Relaxed structures: HgZn5S4Se2

One point defect at a time was put into HgZn5S4Se2: Hg-on-S antisite (site 1 of 4); S vacancy (site 4 of 4); S-on-Se antisite (next to 4 Zn). The perfect cell has 24 atoms. Its lattice was held, and the atoms relaxed.

HgZn5S4Se2 (P1), relaxed in r2SCAN (VASP):
24
Lattice="-0.0221 -3.9022 6.4576 0.0221 -3.9022 -6.4576 10.2587 1.9511 -0.0351" pbc="T T T"
Se 5.733 -1.953 -4.104
S 2.291 -3.901 -3.855
Zn 1.092 -1.95 -3.306
Zn 4.551 -3.905 -3.215
Zn 8.051 -1.954 -3.225
Se 0.935 -5.852 -0.881
S 4.751 -3.899 -0.887
S 7.974 -1.952 -0.857
Se 0.935 -1.95 -0.881
S 4.751 0.003 -0.887
Zn 5.776 -5.849 -0.112
Zn 5.776 -1.947 -0.112
Zn 8.96 -3.904 0.023
Zn 8.96 -0.002 0.023
Hg 2.415 -3.901 0.074
Hg 2.415 0.002 0.074
S 9.086 -3.904 2.376
Se 5.711 -1.953 2.353
S 9.086 -0.002 2.376
S 2.269 -3.901 2.603
Zn 4.529 -3.905 3.243
Zn 8.029 -1.954 3.233
Zn 1.069 -1.95 3.152
S 7.952 -1.952 5.6

A neutral Hg-on-S antisite (site 1 of 4) in HgZn5S4Se2 (P1), 24-atom cell, relaxed in r2SCAN (VASP):
24
Lattice="-0.0221 -3.9022 6.4576 0.0221 -3.9022 -6.4576 10.2587 1.9511 -0.0351" pbc="T T T"
Se 5.846 -1.935 -4.136
S 2.462 -3.612 -3.798
Zn 4.679 -3.846 -3.182
Zn 1.096 -1.784 -3.206
Zn 8.129 -1.759 -3.205
Zn 1.288 -5.43 -3.072
S 7.886 -2.184 -0.966
S 4.693 -3.986 -0.863
S 4.743 -0.078 -0.878
Se 0.832 -1.99 -0.781
Se 1.038 -5.868 -0.737
Zn 8.691 -0.19 -0.198
Zn 5.785 -5.915 -0.143
Zn 9.008 -4.058 -0.072
Zn 5.718 -2.043 -0.131
Hg 2.417 -0.11 0.152
Hg 2.41 -3.865 0.254
S 9.148 -3.878 2.289
Se 5.538 -2.01 2.312
Hg 9.263 -0.003 2.303
S 2.212 -3.712 2.743
Zn 7.847 -2.068 2.972
Zn 4.471 -3.982 3.264
S 7.919 -2.032 5.429

A neutral Hg-on-S antisite (site 1 of 4) in HgZn5S4Se2 (P1), 24-atom cell, relaxed in PBEsol (VASP):
24
Lattice="-0.0193 -3.8839 6.4193 0.0193 -3.8839 -6.4193 10.1948 1.942 -0.0307" pbc="T T T"
Se 5.716 -1.926 -4.103
S 2.353 -3.764 -3.803
Zn 4.583 -3.855 -3.179
Zn 1.078 -1.88 -3.248
Zn 7.987 -1.775 -3.21
S 4.698 -3.904 -0.872
S 7.889 -2.022 -0.92
S 4.721 -0.031 -0.874
Se 0.858 -1.949 -0.838
Se 1.003 -5.827 -0.738
Zn 8.727 -0.042 -0.157
Zn 5.724 -5.844 -0.126
Zn 5.725 -1.973 -0.117
Zn 8.914 -3.928 -0.05
Hg 2.411 -3.81 0.139
Hg 2.415 -0.086 0.108
S 9.066 -3.883 2.291
Se 5.575 -1.982 2.317
Hg 9.136 -0.041 2.374
S 2.228 -3.821 2.641
Zn 7.845 -2.131 3.144
Zn 4.461 -3.93 3.242
Zn 1.344 -1.798 3.346
S 7.869 -1.942 5.475

A neutral S vacancy (site 4 of 4) in HgZn5S4Se2 (P1), 24-atom cell, relaxed in r2SCAN (VASP):
23
Lattice="-0.0221 -3.9022 6.4576 0.0221 -3.9022 -6.4576 10.2587 1.9511 -0.0351" pbc="T T T"
Hg 2.308 -3.895 -4.618
Se 5.754 -1.865 -4.193
Zn 8.086 -1.935 -3.303
Zn 5 -3.897 -3.215
S 4.749 -3.894 -0.963
S 8.002 -1.947 -0.944
Se 1.091 -6.158 -0.841
Se 1.096 -1.637 -0.826
S 4.536 -0.002 -0.831
Hg 2.196 -3.9 -0.457
Zn 5.744 -1.862 -0.254
Zn 5.719 -5.932 -0.248
Zn 9.062 -3.894 -0.151
Zn 9.068 -0.011 -0.142
S 2.299 -3.905 2.328
S 9.105 -3.893 2.274
Se 5.697 -2.035 2.255
S 9.073 -0.015 2.282
Zn 0.935 -5.515 3.249
Zn 0.919 -2.299 3.234
Zn 7.992 -1.976 3.163
Zn 4.432 -3.912 3.343
S 7.941 -1.957 5.524

A neutral S vacancy (site 4 of 4) in HgZn5S4Se2 (P1), 24-atom cell, relaxed in PBEsol (VASP):
23
Lattice="-0.0193 -3.8839 6.4193 0.0193 -3.8839 -6.4193 10.1948 1.942 -0.0307" pbc="T T T"
Hg 2.302 -3.879 -4.645
Se 5.716 -1.851 -4.171
Zn 8.029 -1.927 -3.27
Zn 4.913 -3.879 -3.222
S 4.701 -3.881 -0.967
S 7.956 -1.937 -0.925
Se 1.099 -6.156 -0.815
Se 1.109 -1.607 -0.805
S 4.482 -0.006 -0.807
Hg 2.171 -3.885 -0.429
Zn 5.679 -5.904 -0.251
Zn 5.702 -1.865 -0.264
Zn 9.006 -3.879 -0.135
Zn 9.016 -0.006 -0.13
Se 5.667 -2.031 2.237
S 2.297 -3.881 2.304
S 9.05 -3.877 2.272
S 9.021 -0.008 2.277
Zn 0.95 -5.499 3.223
Zn 0.927 -2.274 3.216
Zn 7.951 -1.959 3.151
Zn 4.416 -3.889 3.329
S 7.894 -1.947 5.5

A neutral S-on-Se antisite (next to 4 Zn) in HgZn5S4Se2 (P1), 24-atom cell, relaxed in r2SCAN (VASP):
24
Lattice="-0.0221 -3.9022 6.4576 0.0221 -3.9022 -6.4576 10.2587 1.9511 -0.0351" pbc="T T T"
S 5.726 -1.949 -4.097
S 2.32 -3.893 -3.857
Zn 1.085 -1.961 -3.313
Zn 7.978 -1.951 -3.27
Zn 4.599 -3.842 -3.229
Se 0.931 -5.851 -0.881
S 4.765 -3.901 -0.881
Se 0.927 -1.952 -0.885
S 7.959 -1.953 -0.887
S 4.762 0.005 -0.883
Zn 5.777 -1.946 -0.093
Zn 5.769 -5.852 -0.029
Zn 8.948 -3.898 0.014
Zn 8.949 -0.012 0.018
Hg 2.42 -3.897 0.064
Hg 2.415 -0.003 0.062
S 9.067 -3.906 2.371
Se 5.709 -1.949 2.366
S 9.082 0.004 2.376
S 2.288 -3.917 2.601
Zn 4.568 -3.957 3.226
Zn 1.092 -1.949 3.154
Zn 8.026 -1.95 3.241
S 7.934 -1.954 5.621

A neutral S-on-Se antisite (next to 4 Zn) in HgZn5S4Se2 (P1), 24-atom cell, relaxed in PBEsol (VASP):
24
Lattice="-0.0193 -3.8839 6.4193 0.0193 -3.8839 -6.4193 10.1948 1.942 -0.0307" pbc="T T T"
S 5.688 -1.942 -4.063
S 2.302 -3.872 -3.842
Zn 1.077 -1.947 -3.306
Zn 4.563 -3.827 -3.205
Zn 7.925 -1.944 -3.245
Se 0.932 -5.827 -0.881
S 4.733 -3.887 -0.869
Se 0.927 -1.945 -0.884
S 7.914 -1.941 -0.877
S 4.732 0.003 -0.871
Zn 5.74 -1.941 -0.091
Zn 5.73 -5.827 -0.017
Zn 8.895 -3.875 0.018
Zn 8.895 -0.008 0.024
Hg 2.402 -3.882 0.063
Hg 2.4 -0.006 0.059
S 9.008 -3.888 2.363
Se 5.675 -1.941 2.358
S 9.023 0.004 2.367
S 2.274 -3.894 2.581
Zn 1.083 -1.935 3.12
Zn 4.54 -3.939 3.213
Zn 7.979 -1.94 3.229
S 7.89 -1.942 5.594
